Relaxed structures: Cu2ZnGeTe4

In Cu2ZnGeTe4, one Zn atom in 4 was replaced by Al or In. All runs used one cell of 32 atoms, in which the atoms and the lattice relaxed.

Al substituting for Zn in Cu2ZnGeTe4 (I-42m), 1 in 4, relaxed in r2SCAN:
{"group": "I-4m2", "cell": {"a": 8.569, "c": 23.948}, "sites": [["Al", "2a", 0, 0, 0], ["Cu", "16j", 0.2479, 0.2508, 0.8742], ["Ge", "4e", 0, 0, 0.2513], ["Ge", "4f", 0, 0.5, 0.5015], ["Te", "8i", 0, 0.2461, 0.0667], ["Te", "8i", 0, 0.2486, 0.815], ["Te", "8i", 0, 0.2493, 0.5672], ["Te", "8i", 0, 0.2515, 0.3169], ["Zn", "2b", 0, 0, 0.5], ["Zn", "2c", 0, 0.5, 0.25], ["Zn", "2d", 0, 0.5, 0.75]]}

Al substituting for Zn in Cu2ZnGeTe4 (I-42m), 1 in 4, relaxed in PBEsol:
{"group": "I-4m2", "cell": {"a": 8.522, "c": 23.668}, "sites": [["Al", "2a", 0, 0, 0], ["Cu", "16j", 0.2483, 0.2509, 0.8743], ["Ge", "4e", 0, 0, 0.2511], ["Ge", "4f", 0, 0.5, 0.5017], ["Te", "8i", 0, 0.2471, 0.0676], ["Te", "8i", 0, 0.2476, 0.5678], ["Te", "8i", 0, 0.25, 0.8159], ["Te", "8i", 0, 0.2525, 0.3174], ["Zn", "2b", 0, 0, 0.5], ["Zn", "2c", 0, 0.5, 0.25], ["Zn", "2d", 0, 0.5, 0.75]]}

In substituting for Zn in Cu2ZnGeTe4 (I-42m), 1 in 4, relaxed in r2SCAN:
{"group": "I-4m2", "cell": {"a": 8.609, "c": 24.032}, "sites": [["Cu", "16j", 0.2459, 0.2489, 0.6268], ["Ge", "4e", 0, 0, 0.2489], ["Ge", "4f", 0, 0.5, 0.5025], ["In", "2a", 0, 0, 0], ["Te", "8i", 0, 0.2455, 0.567], ["Te", "8i", 0, 0.2483, 0.3148], ["Te", "8i", 0, 0.2504, 0.8163], ["Te", "8i", 0, 0.2624, 0.0706], ["Zn", "2b", 0, 0, 0.5], ["Zn", "2c", 0, 0.5, 0.25], ["Zn", "2d", 0, 0.5, 0.75]]}

In substituting for Zn in Cu2ZnGeTe4 (I-42m), 1 in 4, relaxed in PBEsol:
{"group": "I-4m2", "cell": {"a": 8.555, "c": 23.759}, "sites": [["Cu", "16j", 0.2458, 0.2489, 0.6268], ["Ge", "4e", 0, 0, 0.2489], ["Ge", "4f", 0, 0.5, 0.5025], ["In", "2a", 0, 0, 0], ["Te", "8i", 0, 0.2446, 0.5675], ["Te", "8i", 0, 0.2495, 0.3155], ["Te", "8i", 0, 0.2517, 0.817], ["Te", "8i", 0, 0.2627, 0.0716], ["Zn", "2b", 0, 0, 0.5], ["Zn", "2c", 0, 0.5, 0.25], ["Zn", "2d", 0, 0.5, 0.75]]}
